Sm2SbVO7 (Imma)

The starting structure is that of Er2CrSbO7 (Imma), with Er replaced by Sm, and Cr replaced by V.

Method
VASP relaxed the atoms and the lattice in PBE+U, with PBE PAW potentials (O, V_pv, Sb, Sm_3), a 520 eV cutoff, Gaussian smearing of 0.05 eV, U = 3.25 eV on V d and 4×4×4 k-points along the computed cell's own vectors. r2SCAN was run once at that geometry, with no U, from the same starting spins. The spins are collinear and spin–orbit coupling is left out, so no moment has an orbital part. An atom's moment is the part within a sphere round it, so the atoms' moments needn't add up to the cell's. In a test, such moments on V to Ni lay typically 0.2 to 0.4 μB from measured ordered moments. In a test, a search of spin orders like the one below ended with antiparallel spins for three in four known antiferromagnets, and with parallel ones for seven in eight ferromagnets.

Computing times, on virtual CPUs of a shared Intel Xeon server
Method | k-points | Work | Runs | Total CPU time
PBE+U (VASP) | 4×4×4 | 1 cell of 22 atoms, relaxed | 5 | 1.8 h
r2SCAN (VASP) | 4×4×4 | 1 cell of 22 atoms, fixed geometry | 1 | 47 min
A total includes any relaxation, mostly from another method's geometry, and further runs for band edges, spin states, other properties or references, whose cells and meshes can differ.

The 4f electrons of Sm are frozen in the core, as in Sm³⁺, so no computed moment includes theirs. By Hund's rules the free ion has 0.71 μB, from spin and orbit together, and a crystal's field can lower that. The PBE+U formation energy is against the pure elements, each relaxed by the same method but with no U on V. It includes the fitted corrections of Wang et al. (2021) that the Materials Project uses: −0.687 eV for each O and −1.700 eV for each V. In a test on known compounds, such values lay typically 0.05 eV per atom from measured enthalpies, and over 0.18 in one case of ten. It doesn't show whether the crystal is stable against other compounds.

Structure
The crystal is orthorhombic (Imma). Its 22-atom cell in JSON:
{"lattice_angstrom": [[-3.685, 3.7341, 5.2193], [3.685, -3.7341, 5.2193], [3.685, 3.7341, -5.2193]], "species": ["O", "O", "O", "O", "O", "O", "O", "O", "O", "O", "O", "O", "O", "O", "V", "V", "Sb", "Sb", "Sm", "Sm", "Sm", "Sm"], "fractional": [[0.6236, 0.8736, 0.75], [0.3764, 0.1264, 0.25], [0.9124, 0.1624, 0.75], [0.3276, 0.5776, 0.75], [0.9117, 0.5763, 0.7389], [0.3374, 0.1727, 0.7611], [0.9117, 0.1727, 0.3353], [0.3374, 0.5763, 0.1647], [0.0876, 0.8376, 0.25], [0.6724, 0.4224, 0.25], [0.0883, 0.4237, 0.2611], [0.6626, 0.8273, 0.2389], [0.0883, 0.8273, 0.6647], [0.6626, 0.4237, 0.8353], [0.0, 0.5, 0.0], [0.0, 0.0, 0.5], [0.0, 0.5, 0.5], [0.5, 0.5, 0.0], [0.5, 0.0, 0.0], [0.5, 0.5, 0.5], [0.5, 0.0, 0.5], [0.0, 0.0, 0.0]]}

Spin moments in μB, without the 4f electrons of Sm, in the same order of atoms:
PBE+U: 0.00 0.00 0.00 0.00 −0.01 0.01 0.01 −0.01 0.00 0.00 −0.01 0.01 0.01 −0.01 1.88 −1.88 0.00 0.00 0.00 0.00 0.00 0.00
r2SCAN: 0.00 0.00 0.00 0.00 −0.01 0.01 0.01 −0.01 0.00 0.00 −0.01 0.01 0.01 −0.01 1.85 −1.85 0.00 0.00 0.00 0.00 0.00 0.00

Results
Net spin moment of the 22-atom cell, without the 4f electrons of Sm: PBE+U gives 0.00 μB, r2SCAN gives 0.00 μB
Formation energy: PBE+U gives −3.050 eV/atom
Volume: PBE+U gives 13.06 Å³ per atom

In PBE+U the state given has antiparallel spins that cancel, and a gap at the computed k-points. Its spins started with sizes of 3 μB on V. The crystal was first relaxed from a start with parallel spins, and one other pattern of signs was then tried at that geometry. That lay 8 meV per atom of V below the first state, so it was relaxed in its turn and is the one given. The first had parallel spins, with a net moment of 4.00 μB for this cell. So small a difference leaves the true order open. The relaxation kept the symmetry of the atoms and their starting spins. Any distortions of under 0.02 Å were then averaged out.